Cs2AgAuSe2 (P-6m2)

Cs2AgAuSe2 was built from Cs2AgAuTe2 (P-6m2) by replacing Te by Se.

How was it computed?
The geometry is from PBEsol (VASP, 450 eV cutoff) under symmetry constraints. Values from LDA+SOC (our DFT code) and the machine-learned potential PET-MAD-S 1.6 follow a separate relaxation.

Computing times, on virtual CPUs of a shared AMD EPYC server
Method | k-points | One run
PBEsol (VASP) | 6×6×2 | not given
LDA+SOC (our DFT code) | 6×6×2 | 47 s on 1 CPU
r2SCAN (our DFT code) | 6×6×2 | 18 s on 1 CPU
HSE06 (PySCF) | 3×3×1 | not given
HSE12 (our DFT code) | 5×5×2 | 44 s on 2 CPUs
PET-MAD-S 1.6 | n/a | under 1 s on 1 CPU
One run is the wall time to compute the 6-atom cell from scratch, at fixed geometry with those k-points, plus any analysis of its bands, orbitals and charges, which differs between methods. Semilocal runs correct the energies, forces and stresses of HSE12 (our DFT code) for a coarse k-mesh, and a single run's time leaves them out.

What does the calculation predict?
Property | Method and value
Formation energy (eV/atom) | PBEsol gives −0.670, LDA+SOC gives −0.685, PET-MAD-S 1.6 gives −0.797
Volume per atom (Å³) | PBEsol gives 31.02, LDA+SOC gives 29.47, PET-MAD-S 1.6 gives 32.16
Bulk modulus (GPa) | PBEsol gives 34, LDA+SOC gives 40, PET-MAD-S 1.6 gives 31
Shear modulus (GPa) | PBEsol gives 16, LDA+SOC gives 18, PET-MAD-S 1.6 gives 17
Debye temperature from elasticity (K) | PBEsol gives 166, LDA+SOC gives 174, PET-MAD-S 1.6 gives 171
Highest TO phonon at Γ (cm⁻¹) | PBEsol gives 157, LDA+SOC gives 172, PET-MAD-S 1.6 gives 153

It has no band gap in PBEsol. The hybrid HSE12 in our DFT code disagrees on the band gap, giving 0.29 eV.

What is known of its stability?
At 0 K, PBEsol finds no imaginary vibration at the zone centre.

Where are the atoms?
The crystal is hexagonal (P-6m2). Its primitive cell in POSCAR format:
Cs2AgAuSe2
1.0
4.4883 0 0
-2.2441 3.887 0
0 0 10.6678
Ag Se Cs Au
1 2 2 1
Direct
0.3333 0.6667 0
0.3333 0.6667 0.5
0.6667 0.3333 0
0 0 0.2493
0 0 0.7507
0.6667 0.3333 0.5